Computed properties of GeSb2STe3 (Imm2)

The starting structure is that of GeSb2Te4 (I-4m2), with 1/4 of the Te replaced by S in one ordered arrangement.

How was it computed?
Structure relaxed by PBE in the program VASP. Relaxed separately: the machine-learned potential SevenNet-0.

Computing times, on virtual CPUs of a shared server
Method | k-points | Work | Runs | Total CPU time
PBE (VASP) | 6×6×6 | 5 cells of 7 atoms, relaxed | 32 | 75 min
mBJ (VASP) | 6×6×6 | 5 cells of 7 atoms, fixed geometry | 7 | 69 min
SevenNet-0 | n/a | 5 cells of 7 atoms, relaxed, some with phonons | 173 | 0.5 min
This crystal was computed as one of a series. A total includes any relaxation, mostly from another method's geometry, and further runs for band edges, spin states, other properties or references, whose cells and meshes can differ.

A machine-learned potential finds that this structure, once disturbed, distorts and gains at least 48 meV per atom. The formation energy's elemental references include the S8 molecule.

Where are the atoms?
{"space_group": "Imm2 (No. 44)", "abc_angstrom": [5.948, 6.054, 12.188], "angles": [90, 90, 90], "sites": [["S", "2b", 0.5, 0, 0.4782], ["Ge", "2a", 0, 0, 0.0175], ["Sb", "2a", 0, 0, 0.5165], ["Sb", "2b", 0.5, 0, 0.2665], ["Te", "2a", 0, 0, 0.2361], ["Te", "2b", 0, 0.5, 0.4897], ["Te", "2a", 0, 0, 0.7455]]}

Ge has 4 Te at 2.66 to 3.31 Å.

What does the calculation predict?
Property | Method and value
Formation energy (eV/atom) | PBE gives −0.007, SevenNet-0 gives −0.031
Volume per atom (Å³) | PBE gives 31.35, SevenNet-0 gives 30.86

It has no band gap in PBE.

What is known of its stability?
At 0 K, SevenNet-0 finds it unstable, with imaginary vibration at the zone centre (down to 128i cm⁻¹).